Computed properties of Ge4Bi3SbSe10 (Pm)

Ge4Bi3SbSe10 was modelled from Ge2Sb2Te5 (Cm) by replacing Te by Se, then replacing 75% of the Sb by Bi in an ordered pattern.

We optimised the atoms and lattice with plane-wave PBEsol in VASP, keeping the symmetry. We then ran the hybrid HSE06 (VASP) on the result. For comparison we relaxed it with the machine-learned potential PET-OMat-S.

Computing times, on virtual CPUs of a shared Intel Xeon server
Method | k-points | One run
PBEsol (VASP) | 4×2×2 | 3.9 min on 2 CPUs
TPSS (VASP) | 4×2×2 | 9.7 min on 4 CPUs
HSE06 (VASP) | 2×1×1 | 4.8 min on 2 CPUs
PET-OMat-S | n/a | under 1 s on 1 CPU
One run is the wall time to compute the 18-atom cell from scratch, at fixed geometry with those k-points, plus any analysis of its bands, orbitals and charges, which differs between methods.

Spin-orbit coupling is left out of the properties listed below, though the crystal holds Bi.

The crystal is monoclinic (Pm). Its primitive cell in extended XYZ format, in Å:
18
Lattice="0 -5.7108 0 -6.4901 0 -6.2596 6.659 0 -6.4414" pbc="T T T"
Ge -0.065 0 -6.371
Ge 6.461 -2.855 -6.498
Ge -4.151 0 -4.981
Ge 2.451 -2.855 -5.124
Bi -1.321 0 -9.969
Bi -1.424 -2.855 -3.659
Bi 1.426 0 -2.586
Sb 1.486 -2.855 -8.991
Se 1.534 0 -8.966
Se 1.427 -2.855 -2.645
Se -2.393 0 -7.433
Se 4.148 -2.855 -7.565
Se -6.372 0 -6.211
Se 0.237 -2.855 -6.347
Se 2.718 0 -5.15
Se -3.923 -2.855 -5.017
Se -1.097 0 -3.959
Se -0.97 -2.855 -10.281

Band gap (eV): PBEsol gives 0.18, HSE06 gives 0.54
Formation energy (eV/atom): PBEsol gives −0.241, PET-OMat-S gives −0.254
Volume per atom (Å³): PBEsol gives 26.49, PET-OMat-S gives 28.30

At 0 K, PET-OMat-S finds it unstable, with imaginary vibration at the zone centre (down to 75i cm⁻¹).